Relaxed structures from a DFT study of interstitial Al in BN (P63/mmc)

They can include metastable forms and reference structures, such as a clean host or a free molecule. Learned potentials proposed many of the starting structures, and made any amorphous part.

A periodic cell (AlB48N48, charge +2, net moment 1 μB), relaxed in DD-RSH-CAM:
97
Lattice="3.7508 -6.4965 6.5286 -7.5016 0 6.5286 -5.001 -8.662 0" pbc="T T T"
Al -5.001 -8.663 0.009
B -2.473 -7.208 1.74
N -2.501 -5.777 1.711
B -1.244 -5.06 1.676
B -3.746 -5.05 1.74
N -3.748 -3.614 1.699
N -1.251 -3.613 1.706
B -2.503 -2.897 1.736
B 0.001 -2.919 1.73
N -6.247 -7.945 1.816
N -3.754 -7.947 1.823
N -5.001 -5.775 1.804
N -2.504 -1.448 1.798
N -0.001 -1.442 1.817
B -3.718 -9.406 1.92
B -5 -7.185 1.926
B -1.282 -0.742 1.921
B -3.756 -12.262 4.849
B -8.744 -7.941 4.84
B -0.013 -5.774 4.841
N 1.245 -5.049 4.757
B -6.247 -3.617 4.834
B -4.978 -1.458 4.825
N -4.999 -11.547 4.912
N -2.501 -11.548 4.871
B -7.498 -10.111 4.923
B -5.002 -10.104 4.945
B -2.501 -10.1 4.919
N -8.753 -9.383 4.872
N -6.253 -9.382 4.935
N -3.751 -9.382 4.937
N -1.251 -9.381 4.913
B -6.252 -7.938 4.942
B -1.257 -7.939 4.912
N -7.504 -7.218 4.898
N -5.002 -7.215 4.944
N -2.502 -7.217 4.941
N -0.001 -7.217 4.859
B -7.504 -5.774 4.88
B -5.002 -5.77 4.936
B -2.502 -5.773 4.937
N -6.255 -5.051 4.896
N -3.752 -5.052 4.94
N -1.251 -5.052 4.909
B -3.746 -3.612 4.919
B -1.25 -3.609 4.922
N -5.002 -2.886 4.868
N -2.5 -2.888 4.931
B -3.751 -7.937 4.957
N -6.254 -12.272 8.143
N -5 -10.11 8.135
B -6.249 -9.387 8.137
B -3.752 -9.389 8.139
N -6.252 -7.944 8.133
N -3.75 -7.944 8.131
B -5.002 -7.224 8.117
B -2.5 -7.222 8.132
N -5.001 -5.779 8.137
N -2.5 -5.778 8.14
B -3.751 -5.056 8.129
N -3.749 -12.273 8.207
B -7.504 -11.551 8.152
B -5.006 -11.55 8.156
B -2.505 -11.544 8.241
N -7.501 -10.108 8.165
N -2.499 -10.11 8.178
B -8.74 -9.388 8.233
B -1.25 -9.388 8.195
N -8.752 -7.946 8.214
N -1.249 -7.944 8.177
B -7.497 -7.221 8.161
B -0.009 -7.22 8.234
N -7.501 -5.779 8.161
N 0 -5.778 8.202
B -6.252 -5.061 8.154
B -1.254 -5.049 8.151
N -6.252 -3.612 8.204
N -3.754 -3.613 8.162
B -4.997 -2.898 8.225
B -3.776 -13.702 8.251
N -9.999 -10.111 8.317
B -3.753 -7.977 11.149
B -7.47 -14.418 11.153
N -4.997 -7.213 11.25
B -5.036 -5.754 11.154
N -8.752 -13.72 11.257
N -6.249 -13.712 11.277
B -6.249 -12.262 11.338
B -8.754 -12.243 11.344
B -5.009 -10.11 11.334
N -3.752 -9.388 11.271
B -6.278 -7.952 11.333
N -2.508 -7.215 11.261
N -7.502 -11.549 11.368
N -5.005 -11.546 11.375
B -7.509 -10.101 11.398
N -6.254 -9.383 11.363

A periodic cell (AlB48N48, charge +1), relaxed in DD-RSH-CAM:
97
Lattice="3.7508 -6.4965 6.5286 -7.5016 0 6.5286 -5.001 -8.662 0" pbc="T T T"
B -1.249 -5.052 1.712
N -3.748 -3.61 1.711
N -2.5 -5.777 1.777
B -3.747 -5.051 1.789
N -1.248 -3.607 1.769
B -2.5 -2.891 1.78
B 0.001 -2.897 1.848
B -2.489 -7.213 1.861
N -5.001 -5.773 1.874
N -2.5 -1.443 1.859
B -3.727 -9.395 2.064
N -6.257 -7.937 2.062
N -3.746 -7.937 2.066
B -5.001 -7.193 2.075
N 0.001 -1.448 2.063
B -1.272 -0.734 2.071
N 1.25 -5.051 4.682
B -4.993 -1.448 4.697
B -3.751 -12.27 4.821
N -2.497 -11.553 4.824
N -8.759 -9.383 4.834
B -8.753 -7.939 4.816
N 0.005 -7.218 4.793
B -0.003 -5.775 4.797
B -6.251 -3.61 4.782
N -5.004 -2.882 4.806
N -4.997 -11.552 4.942
B -7.507 -10.107 4.938
B -2.497 -10.107 4.921
N -1.248 -9.384 4.892
B -1.249 -7.94 4.899
N -7.51 -7.216 4.928
B -7.507 -5.771 4.883
N -1.246 -5.054 4.91
N -6.256 -5.047 4.899
B -3.753 -3.608 4.908
B -1.249 -3.61 4.937
N -2.502 -2.887 4.94
B -5.001 -10.108 4.993
N -6.256 -9.384 4.996
N -3.748 -9.386 4.993
B -6.257 -7.938 4.991
B -3.749 -7.939 5.004
N -5.003 -7.216 5.004
N -2.497 -7.218 4.969
B -5.003 -5.77 4.961
B -2.499 -5.774 4.953
N -3.751 -5.05 4.953
Al 3.736 -6.502 6.526
N -3.749 -7.941 8.049
B -5.003 -7.217 8.049
N -6.25 -12.271 8.115
B -7.503 -11.546 8.116
B -5 -11.549 8.147
N -7.507 -10.103 8.142
N -5.001 -10.107 8.1
B -6.253 -9.383 8.099
B -3.749 -9.387 8.092
N -6.255 -7.939 8.082
N -1.243 -7.94 8.128
B -2.496 -7.218 8.064
N -5.005 -5.77 8.061
N -2.498 -5.773 8.06
B -1.247 -5.051 8.119
B -6.255 -5.049 8.132
B -3.752 -5.048 8.061
N -3.756 -3.603 8.112
N -3.749 -12.275 8.25
N -2.497 -10.11 8.154
B -1.247 -9.385 8.172
B -7.503 -7.217 8.151
B 0.001 -7.217 8.245
N -7.505 -5.772 8.159
N 0.006 -5.774 8.225
N -6.255 -3.603 8.23
B -5.002 -2.886 8.233
B -2.501 -11.548 8.271
B -8.75 -9.381 8.253
N -8.756 -7.938 8.255
B -3.76 -13.709 8.361
N -10.002 -10.104 8.367
B -7.481 -14.423 10.991
N -8.753 -13.708 10.995
B -3.752 -7.964 10.974
N -5.006 -7.218 10.979
N -2.496 -7.219 10.997
B -5.025 -5.759 10.987
N -6.252 -13.713 11.202
B -8.753 -12.259 11.209
N -3.751 -9.383 11.176
B -6.263 -7.944 11.186
B -6.253 -12.266 11.277
N -7.505 -11.549 11.287
N -5.006 -11.545 11.343
B -7.504 -10.103 11.34
B -5.005 -10.105 11.262
N -6.252 -9.379 11.272

A periodic cell (AlB48N48, net moment 1 μB), relaxed in DD-RSH-CAM:
97
Lattice="3.7508 -6.4965 6.5286 -7.5016 0 6.5286 -5.001 -8.662 0" pbc="T T T"
N -6.229 -7.907 1.524
N -4.982 -5.745 1.513
B -4.977 -7.19 1.571
B -3.731 -5.025 1.639
N -3.732 -3.582 1.638
N -2.476 -1.413 1.637
B -1.225 -0.689 1.629
B -3.724 -9.356 1.682
N -3.728 -7.912 1.67
B -2.475 -7.192 1.702
N -2.481 -5.748 1.722
B -1.223 -5.028 1.735
N -1.226 -3.582 1.742
B -2.476 -2.859 1.679
B 0.027 -2.86 1.718
N 0.025 -1.413 1.697
B -3.743 -12.255 4.778
N -4.999 -11.532 4.762
N -2.489 -11.531 4.802
B -5.003 -10.087 4.789
B -2.498 -10.086 4.814
N -3.75 -9.364 4.788
N -2.505 -7.198 4.845
B 0 -5.755 4.823
N -1.253 -5.034 4.805
N 1.255 -5.036 4.804
B -1.253 -3.592 4.79
N -2.505 -2.871 4.841
B -7.505 -10.09 4.886
N -6.254 -9.369 4.856
N -1.251 -9.364 4.894
B -3.757 -7.92 4.852
B -1.253 -7.919 4.872
N -0.004 -7.195 4.892
B -2.505 -5.755 4.855
N -3.756 -5.035 4.93
B -3.755 -3.592 4.935
N -8.754 -9.372 4.98
B -6.255 -7.933 5.006
N -5.007 -7.2 4.951
B -5.005 -5.756 5.039
N -5.002 -2.871 5.044
B -5.003 -1.427 5.014
B -8.747 -7.937 5.12
N -9.998 -7.201 5.136
N -7.495 -7.24 5.224
N -6.242 -5.035 5.246
B -6.246 -3.583 5.213
B -7.497 -5.795 5.283
N -7.489 -2.848 5.281
N -8.759 -5.043 5.468
N -3.707 -12.256 7.601
B -4.973 -11.524 7.595
N -4.977 -10.064 7.629
N -6.224 -12.241 7.765
B -2.466 -11.526 7.824
B -3.723 -9.348 7.819
B -3.719 -13.69 7.867
N -2.477 -10.08 7.891
B -6.219 -9.352 7.907
B -1.221 -5.024 7.917
B -7.472 -11.52 7.952
N -7.465 -10.078 8.001
N -3.719 -7.917 7.999
B -2.469 -7.191 8.049
N -2.466 -5.745 8.046
N 0.029 -5.742 7.952
B -8.717 -9.358 8.147
B -1.226 -9.357 8.059
N -6.215 -7.921 8.091
N -1.22 -7.913 8.074
B -4.967 -7.194 8.094
B 0.031 -7.186 8.078
B -3.717 -5.025 8.108
N -3.714 -3.579 8.101
N -9.969 -10.078 8.193
N -8.723 -7.916 8.213
B -7.467 -7.199 8.201
N -4.965 -5.751 8.178
B -6.219 -5.029 8.234
N -6.219 -3.583 8.243
B -4.969 -2.86 8.185
N -7.47 -5.755 8.267
Al -4.54 -11.293 9.94
B -8.743 -12.251 11.444
B -4.997 -5.76 11.421
B -7.498 -14.418 11.548
N -8.745 -13.695 11.457
B -6.26 -7.917 11.547
N -5.001 -7.198 11.521
N -7.493 -11.528 11.597
B -7.504 -10.074 11.578
B -3.749 -7.92 11.628
N -2.499 -7.197 11.56
B -5.017 -10.069 11.733
N -6.278 -9.341 11.708
B -6.266 -12.264 11.791

A periodic cell (AlB48N48, charge -1), relaxed in DD-RSH-CAM:
97
Lattice="3.7508 -6.4965 6.5286 -7.5016 0 6.5286 -5.001 -8.662 0" pbc="T T T"
B -2.5 -7.262 1.628
N -2.508 -5.816 1.614
B -1.258 -5.091 1.598
N -1.256 -3.64 1.615
B -0.003 -2.925 1.636
B -3.745 -9.427 1.703
N -3.738 -7.986 1.741
B -3.759 -5.096 1.713
N -3.752 -3.643 1.721
B -2.502 -2.914 1.719
N -5.001 -5.816 1.844
N 0.007 -1.488 1.754
B -4.983 -7.273 1.938
N -2.498 -1.467 1.86
B -1.223 -0.749 1.954
N -6.18 -8.002 2.181
N -0.004 -7.307 4.366
N 1.287 -5.061 4.431
N -1.296 -5.055 4.475
B -3.726 -12.292 4.609
B -1.235 -7.979 4.599
N -4.989 -11.585 4.748
N -2.48 -11.571 4.728
N -1.24 -9.419 4.743
N -2.485 -7.241 4.737
B -2.501 -5.784 4.677
B -0.038 -5.841 4.698
B -1.258 -3.644 4.676
B -2.487 -10.132 4.788
B -4.986 -10.14 4.879
N -3.737 -9.411 4.864
B -3.727 -7.959 4.874
N -3.748 -5.07 4.858
B -3.741 -3.628 4.892
N -2.493 -2.905 4.856
B -7.486 -10.13 4.957
N -8.738 -9.405 5.005
N -6.233 -9.414 4.979
B -8.732 -7.958 5.001
B -6.23 -7.963 4.979
N -7.483 -7.239 5.028
N -4.979 -7.238 4.975
B -7.486 -5.795 4.991
B -4.988 -5.793 4.953
N -6.238 -5.067 4.998
B -6.242 -3.625 4.965
N -4.991 -2.902 4.961
B -4.991 -1.46 4.97
Al 0.689 -5.549 6.549
N -10 -10.153 8.139
B -8.749 -9.43 8.122
N -8.754 -7.987 8.091
N -6.251 -7.986 8.095
B -7.504 -7.26 8.101
B -5.004 -7.262 8.124
N -7.509 -5.815 8.069
N -5.004 -5.818 8.102
B -6.259 -5.096 8.093
N -6.254 -3.65 8.097
B -5 -2.934 8.125
B -7.49 -11.6 8.214
N -7.498 -10.155 8.154
B -6.248 -9.428 8.17
N -3.754 -7.98 8.202
B -3.754 -5.1 8.184
N -3.746 -3.655 8.156
N -5.001 -10.142 8.283
N -2.499 -10.134 8.332
B -3.751 -9.422 8.273
B -1.252 -9.42 8.314
B -2.507 -7.261 8.301
N -2.511 -5.819 8.318
B -3.688 -13.728 8.401
N -6.241 -12.32 8.357
N -1.259 -7.982 8.381
B -4.979 -11.581 8.45
B -2.504 -11.575 8.467
B -0.017 -7.259 8.511
B -1.262 -5.105 8.476
N -3.739 -12.253 8.654
N -0.025 -5.826 8.663
B -6.264 -7.976 11.116
B -4.975 -5.781 11.118
N -5.003 -7.232 11.23
N -8.726 -13.732 11.278
B -8.733 -12.291 11.311
B -7.49 -10.131 11.321
N -6.238 -9.412 11.298
B -7.486 -14.452 11.421
N -7.486 -11.571 11.402
B -4.992 -10.125 11.424
N -3.743 -9.396 11.448
B -3.751 -7.952 11.386
N -6.237 -13.733 11.511
B -6.236 -12.29 11.48
N -4.989 -11.566 11.509
N -2.495 -7.234 11.454

A periodic cell (AlB48N48, charge -2, net moment 1 μB), relaxed in DD-RSH-CAM:
97
Lattice="3.7508 -6.4965 6.5286 -7.5016 0 6.5286 -5.001 -8.662 0" pbc="T T T"
N -5.006 -5.788 1.507
B -3.774 -5.042 1.491
B -2.549 -2.878 1.528
N -6.261 -7.949 1.623
N -3.755 -7.926 1.634
B -5.01 -7.224 1.607
B -2.507 -7.196 1.633
N -2.517 -5.752 1.586
B -1.265 -5.029 1.615
N -1.287 -3.589 1.601
B -0.024 -2.865 1.624
N -2.536 -1.439 1.556
N -0.018 -1.427 1.627
B -1.271 -0.723 1.615
B -3.763 -9.368 1.66
B -6.25 -3.586 4.536
B -2.482 -10.092 4.719
N -3.695 -9.369 4.687
N -1.216 -9.38 4.749
B -3.745 -12.27 4.841
N -2.476 -11.553 4.787
B -3.718 -7.953 4.787
B -1.232 -7.936 4.788
N -2.471 -7.207 4.762
B -2.482 -5.764 4.82
N -1.226 -5.051 4.843
N -3.728 -5.048 4.846
N -4.965 -11.566 4.936
N -4.967 -7.228 4.939
N 0.017 -7.216 4.87
B -4.991 -5.778 4.9
B 0.016 -5.771 4.857
N -6.229 -5.071 4.898
N 1.272 -5.061 4.851
B -3.728 -3.591 4.934
B -1.202 -3.594 4.926
N -4.959 -2.877 4.943
N -8.718 -9.381 5.023
B -6.217 -7.964 5.035
B -8.72 -7.945 4.998
N -7.476 -7.225 4.999
B -7.458 -5.777 4.956
N -2.464 -2.884 5
B -4.963 -1.461 5.002
B -7.442 -10.096 5.061
N -6.213 -9.38 5.163
B -4.853 -10.09 5.412
B -4.207 -10.018 7.072
N -2.604 -10.182 7.558
B -1.337 -9.389 7.774
B -2.508 -11.6 7.917
N -0.062 -10.096 7.931
N -6.26 -12.248 8.045
N -1.31 -7.94 7.966
B -0.043 -7.222 8.049
B -1.259 -5.018 8.048
B -3.762 -13.73 8.146
N -3.74 -12.305 8.14
B -7.499 -11.515 8.128
B -4.995 -11.541 8.082
N -0.023 -5.778 8.097
N -2.508 -5.713 8.075
B -3.76 -4.999 8.137
N -3.758 -3.56 8.14
N -10.007 -10.073 8.172
N -7.497 -10.067 8.22
B -8.753 -9.352 8.197
N -8.751 -7.907 8.201
B -7.492 -7.186 8.238
B -2.532 -7.147 8.187
N -7.511 -5.742 8.192
N -5.011 -5.716 8.199
B -6.261 -5.009 8.172
N -6.269 -3.572 8.17
B -5.015 -2.851 8.155
B -6.247 -9.344 8.326
N -6.239 -7.898 8.347
N -5.003 -10.113 8.423
B -4.975 -7.154 8.376
N -3.723 -7.787 8.565
Al -3.401 -9.481 9.222
N -8.732 -13.719 11.434
B -8.738 -12.272 11.37
B -6.226 -12.274 11.448
N -7.481 -11.554 11.39
B -7.487 -10.107 11.389
B -7.481 -14.447 11.48
N -6.231 -13.719 11.473
N -4.982 -11.548 11.492
N -6.252 -9.381 11.517
B -6.242 -7.936 11.497
N -2.482 -7.223 11.54
B -4.988 -5.773 11.454
B -4.996 -10.099 11.585
N -3.778 -9.36 11.627
B -3.749 -7.935 11.617
N -4.999 -7.207 11.567

A periodic cell (AlB48N48, charge -3), relaxed in DD-RSH-CAM:
97
Lattice="3.7508 -6.4965 6.5286 -7.5016 0 6.5286 -5.001 -8.662 0" pbc="T T T"
B -1.249 -5.053 1.819
N -3.753 -3.607 1.752
N -2.499 -5.776 1.901
N -4.988 -5.744 1.906
B -3.757 -5.043 1.868
N -1.247 -3.61 1.899
B -2.51 -2.886 1.863
N -2.517 -1.469 1.892
B -3.855 -9.323 1.971
B -4.917 -7.226 1.964
B -1.197 -0.787 1.955
N -6.224 -7.955 2.055
B -2.494 -7.213 2.092
B 0.001 -2.895 2.092
N -5.009 -10.166 2.636
N -3.699 -7.901 2.639
B -4.991 -10.127 4.364
B -3.727 -7.941 4.374
N -3.736 -9.394 4.719
B -3.756 -12.295 4.817
N -5.003 -11.577 4.797
N -2.495 -11.559 4.786
B -7.496 -10.089 4.839
B -2.526 -10.101 4.792
N -6.267 -9.379 4.765
N -1.245 -9.382 4.82
B -8.757 -7.932 4.812
B -6.243 -7.946 4.811
B -1.24 -7.93 4.847
N -5.011 -7.211 4.773
N -2.473 -7.205 4.812
N 0.019 -7.222 4.845
N 1.252 -5.06 4.845
B -6.257 -3.61 4.805
N -5.011 -2.878 4.838
B -5.02 -1.43 4.781
N -8.771 -9.375 4.853
N -7.511 -7.212 4.893
B -7.505 -5.775 4.864
B -5.004 -5.794 4.853
B -2.489 -5.783 4.895
B 0.024 -5.768 4.876
N -1.245 -5.054 4.944
N -6.258 -5.048 4.889
N -3.752 -5.049 4.888
B -3.751 -3.606 4.884
B -1.236 -3.609 4.892
N -2.506 -2.882 4.886
Al -1.501 -15.003 6.804
N -3.75 -7.94 8.033
N -6.243 -12.275 8.088
B -4.982 -11.561 8.106
B -7.503 -11.548 8.094
N -7.516 -10.103 8.12
N -5 -10.113 8.073
N -2.497 -10.107 8.134
B -6.258 -9.389 8.073
B -3.748 -9.386 8.055
N -6.261 -7.942 8.071
N -1.246 -7.942 8.124
B -5.005 -7.215 8.064
B -2.496 -7.22 8.052
N -5.005 -5.767 8.071
N -2.492 -5.772 8.055
B -1.228 -5.062 8.102
B -3.751 -5.043 8.099
N -3.76 -3.594 8.107
N -3.731 -12.285 8.21
B -1.248 -9.385 8.17
B -7.512 -7.221 8.197
B 0.019 -7.237 8.245
N -7.502 -5.774 8.237
N 0.024 -5.785 8.2
B -6.25 -5.043 8.211
B -3.708 -13.738 8.311
B -2.475 -11.553 8.254
N -10.038 -10.084 8.318
B -8.787 -9.388 8.261
N -8.766 -7.935 8.332
N -6.262 -3.599 8.331
B -5.014 -2.855 8.259
N -8.726 -13.682 10.947
N -5.015 -7.259 10.96
B -7.507 -14.403 11.067
B -3.779 -7.953 11.066
N -2.517 -7.208 11.14
N -6.245 -13.705 11.206
B -8.753 -12.276 11.161
N -7.497 -11.542 11.24
N -6.251 -9.393 11.248
N -3.751 -9.396 11.2
B -6.238 -7.942 11.184
B -6.257 -12.265 11.262
N -5.004 -11.548 11.338
B -7.509 -10.101 11.297
B -5.005 -10.107 11.262
B -4.941 -5.808 11.505

A periodic cell (AlB48N48, charge -1, net moment 2 μB), relaxed in DD-RSH-CAM:
97
Lattice="3.7508 -6.4965 6.5286 -7.5016 0 6.5286 -5.001 -8.662 0" pbc="T T T"
B -2.509 -7.265 1.649
N -2.512 -5.819 1.643
B -1.26 -5.095 1.607
N -1.256 -3.648 1.642
B -0.004 -2.925 1.64
B -3.755 -9.429 1.699
N -3.755 -7.986 1.749
B -3.764 -5.099 1.731
N -3.755 -3.652 1.734
B -2.505 -2.922 1.737
N -0.005 -1.485 1.746
B -5.002 -7.27 1.93
N -5.013 -5.819 1.86
N -2.504 -1.482 1.878
B -1.244 -0.757 1.934
N -6.225 -7.994 2.143
N 1.254 -5.051 4.355
N -0.002 -7.278 4.503
B -3.748 -12.283 4.586
B -0.012 -5.808 4.642
N -1.278 -5.063 4.643
N -5.005 -11.565 4.722
N -2.491 -11.568 4.693
B -1.238 -7.97 4.696
B -2.494 -10.133 4.79
N -1.246 -9.413 4.777
N -2.492 -7.24 4.812
B -2.5 -5.79 4.793
B -1.258 -3.632 4.753
B -4.998 -10.132 4.87
N -3.745 -9.408 4.867
B -3.738 -7.962 4.905
N -3.75 -5.072 4.918
B -3.75 -3.629 4.932
N -2.501 -2.906 4.903
B -7.499 -10.127 4.974
N -8.748 -9.405 5.009
N -6.245 -9.409 4.984
B -8.747 -7.959 5.002
B -6.242 -7.963 5.005
N -7.493 -7.242 5.042
N -4.989 -7.24 4.992
B -7.497 -5.799 5.007
B -4.995 -5.796 4.984
N -6.245 -5.075 5.011
B -6.248 -3.633 4.954
N -4.999 -2.906 4.96
B -5.003 -1.46 4.952
Al 1.239 -5.417 6.374
N -10.005 -10.15 8.142
B -8.753 -9.43 8.134
N -8.759 -7.986 8.113
N -6.255 -7.984 8.1
B -7.507 -7.261 8.099
B -5.001 -7.262 8.121
N -7.511 -5.817 8.08
N -5.001 -5.819 8.087
B -6.255 -5.098 8.095
N -6.257 -3.65 8.093
N -3.749 -3.654 8.146
B -5.003 -2.933 8.121
B -7.493 -11.601 8.211
N -7.501 -10.155 8.159
B -6.252 -9.426 8.171
N -3.749 -7.983 8.168
B -3.75 -5.099 8.163
N -5.004 -10.142 8.275
N -2.5 -10.142 8.325
B -3.751 -9.424 8.255
B -1.253 -9.422 8.295
N -1.25 -7.981 8.329
B -2.5 -7.263 8.251
N -2.502 -5.82 8.264
N -6.243 -12.317 8.357
B -1.257 -5.104 8.447
B -3.753 -13.731 8.498
B -4.993 -11.578 8.451
B -2.514 -11.58 8.479
B -0.01 -7.25 8.485
N -3.755 -12.263 8.683
N -0.032 -5.825 8.676
B -6.245 -7.986 11.103
N -4.987 -7.281 11.06
N -8.717 -13.729 11.204
B -4.982 -5.81 11.201
B -8.738 -12.298 11.265
B -7.496 -10.133 11.33
N -6.245 -9.419 11.288
B -3.754 -7.972 11.28
B -7.493 -14.452 11.365
N -7.495 -11.572 11.383
B -4.997 -10.133 11.403
N -3.745 -9.414 11.401
N -2.5 -7.241 11.393
N -6.245 -13.734 11.495
B -6.246 -12.292 11.471
N -4.997 -11.572 11.512

A periodic cell (AlB48N48, net moment 1 μB), relaxed in r2SCAN+rVV10:
97
Lattice="3.7508 -6.4965 6.5286 -7.5016 0 6.5286 -5.001 -8.662 0" pbc="T T T"
N -3.739 -3.605 1.704
N -4.987 -5.768 1.786
N -2.483 -5.761 1.769
B -3.736 -5.046 1.751
B -1.235 -5.04 1.757
B -2.483 -7.205 1.853
N -1.238 -3.598 1.897
B -2.502 -2.882 1.879
B -3.707 -9.379 1.995
N -6.243 -7.921 2.021
B -4.982 -7.198 1.984
B 0.016 -2.9 2.027
N -2.528 -1.449 1.99
N -3.723 -7.908 2.058
B -1.271 -0.727 2.059
N -4.986 -10.109 2.24
B -4.987 -1.401 4.622
B -6.241 -3.57 4.661
N -4.994 -2.843 4.727
N -8.754 -9.344 4.85
B -8.747 -7.9 4.843
N 0.017 -7.182 4.778
B 0.012 -5.739 4.836
N -6.246 -5.005 4.837
N 1.266 -5.02 4.778
B -3.737 -12.241 4.927
N -2.486 -11.52 4.929
N -1.233 -9.346 4.923
B -1.234 -7.902 4.908
N -7.5 -7.174 4.941
B -7.496 -5.732 4.853
B -4.995 -5.731 4.931
N -3.743 -5.011 4.937
B -3.746 -3.566 4.893
N -4.988 -11.518 5.028
B -7.501 -10.064 4.971
B -4.991 -10.069 5.044
B -2.486 -10.071 4.977
N -6.247 -9.344 5.046
N -3.736 -9.347 5.041
B -6.247 -7.899 5.001
B -3.739 -7.901 5.008
N -4.993 -7.175 4.999
N -2.484 -7.179 4.978
B -2.489 -5.736 4.963
N -1.235 -5.017 4.952
B -1.242 -3.573 4.998
N -2.496 -2.847 4.98
Al -7.507 -0.941 6.687
N -4.984 -10.099 8.046
B -3.734 -9.378 8.019
N -6.242 -7.927 8.031
N -3.737 -7.931 7.974
B -4.991 -7.203 7.996
B -2.483 -7.21 8.005
N -4.99 -5.754 8.02
N -2.482 -5.764 8.009
B -3.734 -5.038 8.042
N -6.232 -12.265 8.095
B -7.482 -11.539 8.122
B -4.982 -11.543 8.103
N -7.48 -10.096 8.146
N -2.484 -10.104 8.073
B -6.235 -9.373 8.06
B -1.234 -9.379 8.121
N -1.234 -7.936 8.078
B -7.493 -7.207 8.131
B -1.228 -5.047 8.09
N -3.733 -3.599 8.14
N -3.734 -12.267 8.19
B -2.484 -11.545 8.191
N -7.488 -5.757 8.174
N 0.02 -5.772 8.207
B -6.237 -5.035 8.162
B -3.734 -13.707 8.32
B -8.726 -9.378 8.296
N -8.737 -7.93 8.253
B 0.005 -7.219 8.268
N -6.235 -3.593 8.342
B -4.969 -2.875 8.33
N -9.949 -10.109 8.48
B -3.741 -7.904 10.824
N -5.01 -7.172 10.82
N -2.471 -7.175 10.852
N -3.74 -9.352 10.983
B -7.484 -14.395 11.055
N -8.744 -13.681 11.127
B -6.247 -7.897 11.094
B -5.002 -5.734 11.062
B -4.995 -10.067 11.152
N -6.241 -9.34 11.194
N -6.246 -13.678 11.261
B -8.743 -12.239 11.325
B -6.243 -12.232 11.312
N -7.492 -11.513 11.345
N -4.993 -11.504 11.309
B -7.489 -10.066 11.346

A periodic cell (AlB48N48, net moment 1 μB), relaxed in r2SCAN+rVV10:
97
Lattice="3.7508 -6.4965 6.5286 -7.5016 0 6.5286 -5.001 -8.662 0" pbc="T T T"
B -2.517 -7.257 1.62
N -2.517 -5.813 1.605
B -1.265 -5.088 1.551
N -1.265 -3.639 1.6
B -0.014 -2.918 1.601
B -3.763 -9.419 1.693
B -3.763 -5.093 1.71
N -3.76 -3.645 1.713
B -2.51 -2.92 1.733
N -3.768 -7.977 1.75
N -0.015 -1.476 1.75
N -5.011 -5.819 1.862
N -2.508 -1.478 1.93
B -5.006 -7.261 1.963
B -1.249 -0.763 1.996
N -6.242 -7.987 2.238
N 1.236 -5.049 4.288
B -3.767 -12.259 4.502
N -0.028 -7.25 4.47
B -0.044 -5.78 4.533
N -2.513 -11.561 4.632
N -1.304 -5.049 4.576
N -5.017 -11.566 4.715
B -1.268 -7.954 4.675
B -1.282 -3.622 4.727
B -2.516 -10.118 4.772
N -1.267 -9.397 4.76
N -2.515 -7.229 4.804
B -2.527 -5.78 4.761
B -5.016 -10.124 4.896
N -3.765 -9.401 4.884
B -3.76 -7.952 4.927
N -3.772 -5.062 4.91
B -3.77 -3.619 4.934
N -2.518 -2.898 4.916
B -7.519 -10.12 5.015
N -8.77 -9.395 5.048
N -6.262 -9.405 5.038
N -5.01 -7.231 5.027
B -7.519 -5.781 5.038
B -5.017 -5.786 4.997
N -6.268 -5.06 5.011
B -6.27 -3.616 4.954
N -5.02 -2.894 4.962
B -5.023 -1.449 4.967
B -6.261 -7.956 5.062
B -8.77 -7.949 5.052
N -7.515 -7.228 5.084
Al 1.254 -5.554 6.37
B -7.514 -7.257 8.049
N -7.516 -5.811 8.016
N -5.005 -5.815 8.011
B -6.261 -5.09 8.013
N -6.265 -3.64 8.028
N -10.017 -10.142 8.106
N -7.51 -10.148 8.12
B -8.763 -9.423 8.095
B -6.257 -9.428 8.126
N -8.768 -7.979 8.079
N -6.259 -7.983 8.058
N -3.752 -7.984 8.117
B -5.005 -7.26 8.057
B -3.752 -5.095 8.087
N -3.756 -3.649 8.077
B -5.01 -2.924 8.059
B -7.507 -11.592 8.165
N -5.006 -10.154 8.22
B -3.756 -9.426 8.204
B -2.505 -7.258 8.214
N -2.498 -5.814 8.208
N -6.258 -12.315 8.33
N -2.509 -10.152 8.277
B -1.258 -9.423 8.274
N -1.255 -7.977 8.325
B -5.011 -11.588 8.396
B -2.507 -11.589 8.434
B -1.264 -5.095 8.435
B -0.017 -7.26 8.532
N -3.762 -12.304 8.603
N -0.03 -5.817 8.734
B -3.761 -13.751 8.762
N -5.01 -7.238 11.038
B -4.98 -5.77 10.999
N -8.725 -13.71 11.068
B -6.27 -7.961 11.074
B -8.75 -12.277 11.178
B -7.507 -14.436 11.318
B -7.516 -10.113 11.307
N -6.265 -9.391 11.272
B -3.767 -7.948 11.267
N -7.514 -11.554 11.353
B -5.018 -10.111 11.395
N -3.768 -9.388 11.396
N -2.52 -7.221 11.379
N -6.267 -13.719 11.509
B -6.267 -12.276 11.465
N -5.018 -11.551 11.512
